Cubic TiNi4Cu from first principles

TiNi4Cu was built from ScNi4Cu (F-43m) by replacing Sc by Ti.

Structure relaxed by r2SCAN in our DFT code. Relaxed separately: the hybrid HSE06 (our DFT code) and PBEsol (our DFT code).

Computing times, on virtual CPUs of a shared AMD EPYC server
Method | k-points | One run
r2SCAN (our DFT code) | 9×9×9 | 32 s on 1 CPU
PBEsol (our DFT code) | 9×9×9 | 16 s on 1 CPU
TM (VASP) | 9×9×9 | not given
revTPSS (VASP) | 9×9×9 | not given
HISS (our DFT code) | 7×7×7 | 71 s on 4 CPUs
HSE06 (our DFT code) | 7×7×7 | 67 s on 4 CPUs
RPA@r2SCAN (VASP) | n/a | not given
One run is the wall time to compute the 6-atom cell from scratch, at fixed geometry with those k-points, plus any analysis of its bands, orbitals and charges, which differs between methods. The RPA's time for a cell covers about twenty starts of its program, on the primitive cell and several k-meshes, which count as one run.

The properties listed below are for a state with no moment on Ni. HSE06 tends to make a metal's bands too wide and its moments too large, so a GGA is often nearer to measurement. The density of states is a broadened average over interpolated bands, and can be 20% or more from the value at the Fermi level itself.

The crystal is cubic (F-43m). Its primitive cell in fractional coordinates:
a, b, c = 4.616, 4.616, 4.616 Å; α, β, γ = 60°, 60°, 60°
Ti 0 0 0
Ni 0.3755 0.8734 0.3755
Ni 0.3755 0.3755 0.8734
Ni 0.3755 0.3755 0.3755
Ni 0.8734 0.3755 0.3755
Cu 0.75 0.75 0.75

Formation energy (eV/atom): r2SCAN gives −0.232, HSE06 gives −0.129, PBEsol gives −0.267
Volume per atom (Å³): r2SCAN gives 11.59, HSE06 gives 11.62, PBEsol gives 11.49
Bulk modulus (GPa): HSE06 gives 195, PBEsol gives 207
Density of states at E_F (states/eV per atom): r2SCAN gives 0.58, HSE06 gives 0.40, PBEsol gives 0.63
Shear modulus (GPa): PBEsol gives 103
Debye temperature from elasticity (K): PBEsol gives 518

It has no band gap in r2SCAN, and the states at the Fermi level are mainly Ni d. It has none in HISS or HSE06 either. The machine-learned potential SevenNet-0 disagrees on the shear modulus, giving 58 GPa.

At 0 K, r2SCAN finds no imaginary vibration at the zone centre, though the machine-learned potential SevenNet-0 finds it unstable, with imaginary vibration at the zone centre (down to 45i cm⁻¹). The RPA's numerical error is about 5 meV per atom in a crystal with a clear gap and 15 in one without, or at times three times that, so it doesn't resolve smaller differences. Its formation energies count from magnetic elements whose own energies can be 0.1 to 0.2 eV per atom off. In RPA@r2SCAN (VASP), at the r2SCAN geometry, this crystal's formation energy from the elements is −0.223 eV/atom.